Computed properties of NiCu6In (P-6m2)

This crystal was derived from AuCu6In (P-6m2) by replacing Au by Ni.

Method
r2SCAN: meta-GGA DFT (VASP), gave the structure
RPA@r2SCAN: random-phase approximation (VASP), at the r2SCAN geometry
PET-OMat-S: machine-learned potential, relaxed for itself

Computing times, on virtual CPUs of a shared AMD EPYC server
Method | k-points | One run
r2SCAN (VASP) | 8×8×9 | 3.9 min on 4 CPUs
RPA@r2SCAN (VASP) | n/a | 2.6 h on 16 CPUs
PET-OMat-S | n/a | under 1 s on 1 CPU
One run is the wall time to compute the 8-atom cell from scratch, at fixed geometry with those k-points, plus any analysis of its bands, orbitals and charges, which differs between methods. The RPA's time for a cell covers about twenty starts of its program, on the primitive cell and several k-meshes, which count as one run.

The properties listed below are for a state with no moment on Ni. The RPA's numerical error is about 5 meV per atom in a crystal with a clear gap and 15 in one without, or at times three times that, so it doesn't resolve smaller differences. Its formation energies count from magnetic elements whose own energies can be 0.1 to 0.2 eV per atom off. The density of states is a broadened average over interpolated bands, and can be 20% or more from the value at the Fermi level itself.

Properties
Method | Formation energy (eV/atom) | Volume per atom (Å³) | Bulk modulus (GPa) | Density of states at E_F (states/eV per atom)
r2SCAN | 0.053 | 12.52 | n/a | 0.40
RPA@r2SCAN | 0.010 | n/a | n/a | n/a
PET-OMat-S | 0.047 | 12.88 | 136 | n/a

It has no band gap in r2SCAN, and the states at the Fermi level are mainly Ni d and Cu d.

Stability
At 0 K, PET-OMat-S finds no imaginary vibration in a supercell of 64 atoms. In r2SCAN it is unstable against its elements.

Structure
The crystal is hexagonal (P-6m2). Its primitive cell in fractional coordinates:
a, b, c = 5.225, 5.225, 4.235 Å; α, β, γ = 90°, 90°, 120°
Cu 0.5086 0.4914 0
Cu 0.9829 0.4914 0
Cu 0.5086 0.0171 0
Cu 0.8356 0.1644 0.5
Cu 0.3289 0.1644 0.5
Cu 0.8356 0.6711 0.5
In 0.3333 0.6667 0.5
Ni 0 0 0